Relaxed structures: Ti6ZnSn

Biaxial strain was applied to Ti6ZnSn in the (11-20) plane. Positive strain is tensile. The atoms and the rest of the lattice relaxed, so that the only stress is the imposed one.

Ti6ZnSn (P-6m2), -1% biaxial strain in the (11-20) plane, relaxed in PBEsol (VASP):
{"group": "Amm2", "cell": {"a": 4.624, "b": 5.774, "c": 9.804}, "sites": [["Sn", "2a", 0, 0, 0.3334], ["Ti", "2a", 0, 0, 0.8315], ["Ti", "2b", 0.5, 0, 0.503], ["Ti", "4d", 0, 0.2463, 0.0816], ["Ti", "4e", 0.5, 0.2488, 0.2513], ["Zn", "2b", 0.5, 0, 0.9997]]}

Ti6ZnSn (P-6m2), -0.5% biaxial strain in the (11-20) plane, relaxed in PBEsol (VASP):
{"group": "Amm2", "cell": {"a": 4.647, "b": 5.746, "c": 9.854}, "sites": [["Sn", "2a", 0, 0, 0.3334], ["Ti", "2a", 0, 0, 0.833], ["Ti", "2b", 0.5, 0, 0.5015], ["Ti", "4d", 0, 0.2473, 0.0822], ["Ti", "4e", 0.5, 0.2493, 0.2507], ["Zn", "2b", 0.5, 0, 0.9998]]}

Ti6ZnSn (P-6m2), +0.5% biaxial strain in the (11-20) plane, relaxed in PBEsol (VASP):
{"group": "Amm2", "cell": {"a": 4.694, "b": 5.692, "c": 9.953}, "sites": [["Sn", "2a", 0, 0, 0.6667], ["Ti", "2a", 0, 0, 0.164], ["Ti", "2b", 0.5, 0, 0.5014], ["Ti", "4d", 0, 0.2491, 0.9168], ["Ti", "4e", 0.5, 0.2496, 0.2505], ["Zn", "2b", 0.5, 0, 0.9998]]}

Ti6ZnSn (P-6m2), +1% biaxial strain in the (11-20) plane, relaxed in PBEsol (VASP):
{"group": "Amm2", "cell": {"a": 4.717, "b": 5.669, "c": 10.002}, "sites": [["Sn", "2a", 0, 0, 0.6667], ["Ti", "2a", 0, 0, 0.1628], ["Ti", "2b", 0.5, 0, 0.5026], ["Ti", "4d", 0, 0.2497, 0.9163], ["Ti", "4e", 0.5, 0.2493, 0.2511], ["Zn", "2b", 0.5, 0, 0.9997]]}

Ti6ZnSn (P-6m2), +1% biaxial strain in the (11-20) plane, other dimensions held, relaxed in PBEsol (VASP):
{"group": "Amm2", "cell": {"a": 4.717, "b": 5.718, "c": 10.002}, "sites": [["Sn", "2a", 0, 0, 0.6667], ["Ti", "2a", 0, 0, 0.164], ["Ti", "2b", 0.5, 0, 0.5016], ["Ti", "4d", 0, 0.2492, 0.9167], ["Ti", "4e", 0.5, 0.2497, 0.2505], ["Zn", "2b", 0.5, 0, 0.9998]]}
